Relaxed structures: TeSO6

Hydrostatic pressure was applied to TeSO6. The atoms and the lattice relaxed at each pressure.

TeSO6 (R-3), relaxed in PBEsol (VASP):
{"group": "R-3", "cell": {"a": 4.657, "c": 12.255}, "sites": [["O", "18f", 0.0076, 0.7085, 0.0768], ["S", "3a", 0, 0, 0], ["Te", "3b", 0, 0, 0.5]]}

TeSO6 (R-3), relaxed in LDA (GPAW):
{"group": "R-3", "cell": {"a": 4.585, "c": 12.113}, "sites": [["O", "18f", 0.0089, 0.3014, 0.0773], ["S", "3a", 0, 0, 0], ["Te", "3b", 0, 0, 0.5]]}

TeSO6 (R-3), relaxed in TPSS (VASP):
{"group": "R-3", "cell": {"a": 4.692, "c": 12.324}, "sites": [["O", "18f", 0.0088, 0.7091, 0.0769], ["S", "3a", 0, 0, 0], ["Te", "3b", 0, 0, 0.5]]}

TeSO6 (R-3), relaxed in PBE (CP2K):
{"group": "R-3", "cell": {"a": 4.778, "c": 12.514}, "sites": [["O", "18f", 0.003, 0.2933, 0.0753], ["S", "3a", 0, 0, 0], ["Te", "3b", 0, 0, 0.5]]}

TeSO6 (R-3), at 1.5 GPa, relaxed in PBEsol (VASP):
{"group": "R-3", "cell": {"a": 4.634, "c": 12.238}, "sites": [["O", "18f", 0.0055, 0.299, 0.0767], ["S", "3a", 0, 0, 0], ["Te", "3b", 0, 0, 0.5]]}

TeSO6 (R-3), at 1.5 GPa, relaxed in LDA (GPAW):
{"group": "R-3", "cell": {"a": 4.565, "c": 12.099}, "sites": [["O", "18f", 0.007, 0.3013, 0.0773], ["S", "3a", 0, 0, 0], ["Te", "3b", 0, 0, 0.5]]}

TeSO6 (R-3), at 1.5 GPa, relaxed in TPSS (VASP):
{"group": "R-3", "cell": {"a": 4.667, "c": 12.306}, "sites": [["O", "18f", 0.0066, 0.707, 0.0769], ["S", "3a", 0, 0, 0], ["Te", "3b", 0, 0, 0.5]]}

TeSO6 (R-3), at 1.5 GPa, relaxed in PBE (CP2K):
{"group": "R-3", "cell": {"a": 4.749, "c": 12.49}, "sites": [["O", "18f", 0.0005, 0.7073, 0.0753], ["S", "3a", 0, 0, 0], ["Te", "3b", 0, 0, 0.5]]}

TeSO6 (R-3), at 3 GPa, relaxed in PBEsol (VASP):
{"group": "R-3", "cell": {"a": 4.613, "c": 12.221}, "sites": [["O", "18f", 0.0036, 0.7048, 0.0768], ["S", "3a", 0, 0, 0], ["Te", "3b", 0, 0, 0.5]]}

TeSO6 (R-3), at 3 GPa, relaxed in LDA (GPAW):
{"group": "R-3", "cell": {"a": 4.546, "c": 12.085}, "sites": [["O", "18f", 0.0053, 0.3013, 0.0773], ["S", "3a", 0, 0, 0], ["Te", "3b", 0, 0, 0.5]]}

TeSO6 (R-3), at 3 GPa, relaxed in TPSS (VASP):
{"group": "R-3", "cell": {"a": 4.644, "c": 12.288}, "sites": [["O", "18f", 0.0046, 0.7051, 0.0769], ["S", "3a", 0, 0, 0], ["Te", "3b", 0, 0, 0.5]]}

TeSO6 (R-3), at 3 GPa, relaxed in PBE (CP2K):
{"group": "R-3", "cell": {"a": 4.723, "c": 12.466}, "sites": [["O", "18f", 0.0016, 0.7068, 0.9247], ["S", "3a", 0, 0, 0], ["Te", "3b", 0, 0, 0.5]]}

TeSO6 (R-3), at 4.5 GPa, relaxed in PBEsol (VASP):
{"group": "R-3", "cell": {"a": 4.593, "c": 12.204}, "sites": [["O", "18f", 0.0019, 0.2988, 0.0768], ["S", "3a", 0, 0, 0], ["Te", "3b", 0, 0, 0.5]]}

TeSO6 (R-3), at 4.5 GPa, relaxed in LDA (GPAW):
{"group": "R-3", "cell": {"a": 4.528, "c": 12.072}, "sites": [["O", "18f", 0.0036, 0.3012, 0.0772], ["S", "3a", 0, 0, 0], ["Te", "3b", 0, 0, 0.5]]}

TeSO6 (R-3), at 4.5 GPa, relaxed in TPSS (VASP):
{"group": "R-3", "cell": {"a": 4.623, "c": 12.271}, "sites": [["O", "18f", 0.0027, 0.7033, 0.0769], ["S", "3a", 0, 0, 0], ["Te", "3b", 0, 0, 0.5]]}

TeSO6 (R-3), at 4.5 GPa, relaxed in PBE (CP2K):
{"group": "R-3", "cell": {"a": 4.698, "c": 12.442}, "sites": [["O", "18f", 0.0036, 0.7068, 0.9246], ["S", "3a", 0, 0, 0], ["Te", "3b", 0, 0, 0.5]]}
